Relaxed structures: TaAg4

In TaAg4, a fraction x of the Ag atoms was replaced by Pt. Every composition used one cell of 5 atoms with 4 of these sites, and the atoms and the lattice relaxed.

TaAg4 (I4/m), relaxed in r2SCAN (our DFT code):
{"group": "I4/m", "cell": {"a": 6.384, "c": 4.197}, "sites": [["Ag", "8h", 0.1031, 0.2973, 0.5], ["Ta", "2a", 0, 0, 0]]}

TaAg4 (I4/m), relaxed in PBEsol (our DFT code):
{"group": "I4/m", "cell": {"a": 6.327, "c": 4.159}, "sites": [["Ag", "8h", 0.1026, 0.7025, 0.5], ["Ta", "2a", 0, 0, 0]]}

TaAg4 (I4/m), relaxed in optB86b-vdW (VASP):
{"group": "I4/m", "cell": {"a": 6.376, "c": 4.188}, "sites": [["Ag", "8h", 0.1025, 0.2975, 0.5], ["Ta", "2a", 0, 0, 0]]}

TaAg4 (I4/m), relaxed in r2SCAN-L (VASP):
{"group": "I4/m", "cell": {"a": 6.449, "c": 4.201}, "sites": [["Ag", "8h", 0.1031, 0.2971, 0.5], ["Ta", "2a", 0, 0, 0]]}

TaAg4 (I4/m), relaxed in r2SCAN+SOC (our DFT code):
{"group": "I4/m", "cell": {"a": 6.396, "c": 4.18}, "sites": [["Ag", "8h", 0.1031, 0.2974, 0.5], ["Ta", "2a", 0, 0, 0]]}

TaAg4 (I4/m), relaxed in HSE06 (our DFT code):
{"group": "I4/m", "cell": {"a": 6.381, "c": 4.241}, "sites": [["Ag", "8h", 0.1027, 0.2972, 0.5], ["Ta", "2a", 0, 0, 0]]}

TaAg3Pt (Cm), relaxed in PBEsol (our DFT code):
{"group": "Cm", "cell": {"a": 8.861, "b": 3.899, "c": 6.44, "beta": 132.95}, "sites": [["Ag", "2a", 0.0977, 0.5, 0.7966], ["Ag", "2a", 0.2011, 0, 0.5979], ["Ag", "2a", 0.305, 0.5, 0.4112], ["Pt", "2a", 0.387, 0, 0.1676], ["Ta", "2a", 0.0092, 0, 0.0267]]}

TaAg2Pt2 (Cm), relaxed in PBEsol (our DFT code):
{"group": "Cm", "cell": {"a": 8.993, "b": 3.904, "c": 6.374, "beta": 134.86}, "sites": [["Ag", "2a", 0.0974, 0.5, 0.397], ["Ag", "2a", 0.304, 0.5, 0.2068], ["Pt", "2a", 0.2117, 0, 0.8191], ["Pt", "2a", 0.3957, 0, 0.6037], ["Ta", "2a", 0.4913, 0.5, 0.9734]]}

TaAg2Pt2 (Cm), relaxed in optB86b-vdW (VASP):
{"group": "Cm", "cell": {"a": 9.062, "b": 3.926, "c": 6.424, "beta": 134.85}, "sites": [["Ag", "2a", 0.097, 0.5, 0.3966], ["Ag", "2a", 0.3043, 0.5, 0.2075], ["Pt", "2a", 0.2123, 0, 0.82], ["Pt", "2a", 0.3953, 0, 0.6035], ["Ta", "2a", 0.491, 0.5, 0.9724]]}

TaAg2Pt2 (Cm), relaxed in r2SCAN-L (VASP):
{"group": "Cm", "cell": {"a": 9.136, "b": 3.933, "c": 6.478, "beta": 134.69}, "sites": [["Ag", "2a", 0.0965, 0.5, 0.3958], ["Ag", "2a", 0.3046, 0.5, 0.2087], ["Pt", "2a", 0.2141, 0, 0.8225], ["Pt", "2a", 0.3955, 0, 0.605], ["Ta", "2a", 0.4893, 0.5, 0.9681]]}

TaAg2Pt2 (Cm), relaxed in r2SCAN+SOC (our DFT code):
{"group": "Cm", "cell": {"a": 9.056, "b": 3.909, "c": 6.431, "beta": 134.67}, "sites": [["Ag", "2a", 0.0967, 0.5, 0.396], ["Ag", "2a", 0.3046, 0.5, 0.2087], ["Pt", "2a", 0.2133, 0, 0.8214], ["Pt", "2a", 0.3963, 0, 0.6056], ["Ta", "2a", 0.489, 0.5, 0.9682]]}

TaAg2Pt2 (Cm), relaxed in HSE06 (our DFT code):
{"group": "Cm", "cell": {"a": 9.067, "b": 3.898, "c": 6.438, "beta": 134.59}, "sites": [["Ag", "2a", 0.0966, 0.5, 0.3959], ["Ag", "2a", 0.3045, 0.5, 0.2087], ["Pt", "2a", 0.2141, 0, 0.822], ["Pt", "2a", 0.3971, 0, 0.6076], ["Ta", "2a", 0.4878, 0.5, 0.9658]]}

TaAgPt3 (Cm), relaxed in PBEsol (our DFT code):
{"group": "Cm", "cell": {"a": 8.886, "b": 3.901, "c": 6.258, "beta": 134.08}, "sites": [["Ag", "2a", 0.1954, 0, 0.5974], ["Pt", "2a", 0.0989, 0.5, 0.8061], ["Pt", "2a", 0.296, 0.5, 0.4007], ["Pt", "2a", 0.398, 0, 0.1879], ["Ta", "2a", 0.0117, 0, 0.008]]}

TaPt4 (I4/m), relaxed in PBEsol (our DFT code):
{"group": "I4/m", "cell": {"a": 6.261, "c": 3.913}, "sites": [["Pt", "8h", 0.102, 0.2968, 0.5], ["Ta", "2a", 0, 0, 0]]}

TaPt4 (I4/m), relaxed in r2SCAN-L (VASP):
{"group": "I4/m", "cell": {"a": 6.346, "c": 3.954}, "sites": [["Pt", "8h", 0.1022, 0.2961, 0.5], ["Ta", "2a", 0, 0, 0]]}

TaPt4 (I4/m), relaxed in r2SCAN+SOC (our DFT code):
{"group": "I4/m", "cell": {"a": 6.293, "c": 3.926}, "sites": [["Pt", "8h", 0.102, 0.2965, 0.5], ["Ta", "2a", 0, 0, 0]]}

TaPt4 (I4/m), relaxed in HSE06 (our DFT code):
{"group": "I4/m", "cell": {"a": 6.289, "c": 3.911}, "sites": [["Pt", "8h", 0.1017, 0.2963, 0.5], ["Ta", "2a", 0, 0, 0]]}
